Relaxed structures: Fe5Pb

In Fe5Pb, the spins of the Fe atoms were started parallel, alternating in sign from one plane of Fe to the next, or absent. Indices refer to the conventional cell of the ordered crystal (P-3m1). On the cubic axes of the simpler crystal in which Fe and Pb aren't told apart, (11-20) is of the type {110}. The atoms, the lattice and the sizes of the moments relaxed in each state.

Fe5Pb (P-3m1), spins ferromagnetic, relaxed in PBEsol (VASP) (doubtful):
{"group": "P-3m1", "cell": {"a": 4.108, "c": 5.347}, "sites": [["Fe", "1a", 0, 0, 0], ["Fe", "2d", "1/3", "2/3", 0.1582], ["Fe", "2d", "1/3", "2/3", 0.7235], ["Pb", "1b", 0, 0, 0.5]]}

Fe5Pb (P-3m1), spins ferromagnetic, relaxed in r2SCAN (GPAW):
{"group": "P-3m1", "cell": {"a": 4.225, "c": 5.409}, "sites": [["Fe", "1a", 0, 0, 0], ["Fe", "2d", "1/3", "2/3", 0.1636], ["Fe", "2d", "1/3", "2/3", 0.7202], ["Pb", "1b", 0, 0, 0.5]]}

Fe5Pb (P-3m1), spins ferromagnetic, relaxed in mBEEF (VASP):
{"group": "P-3m1", "cell": {"a": 4.179, "c": 5.398}, "sites": [["Fe", "1a", 0, 0, 0], ["Fe", "2d", "1/3", "2/3", 0.1632], ["Fe", "2d", "1/3", "2/3", 0.7258], ["Pb", "1b", 0, 0, 0.5]]}

Fe5Pb (started in P-3m1), no spin, relaxed in PBEsol (VASP) (doubtful):
{"group": "P6/mmm", "cell": {"a": 4.0, "c": 5.379}, "sites": [["Fe", "1a", 0, 0, 0], ["Fe", "4h", "1/3", "2/3", 0.1947], ["Pb", "1b", 0, 0, 0.5]]}

Fe5Pb (started in P-3m1), no spin, relaxed in r2SCAN (GPAW):
{"group": "P6/mmm", "cell": {"a": 4.029, "c": 5.434}, "sites": [["Fe", "1a", 0, 0, 0], ["Fe", "4h", "1/3", "2/3", 0.1931], ["Pb", "1b", 0, 0, 0.5]]}

Fe5Pb (started in P-3m1), no spin, relaxed in mBEEF (VASP):
{"group": "P6/mmm", "cell": {"a": 3.99, "c": 5.41}, "sites": [["Fe", "1a", 0, 0, 0], ["Fe", "4h", "1/3", "2/3", 0.191], ["Pb", "1b", 0, 0, 0.5]]}
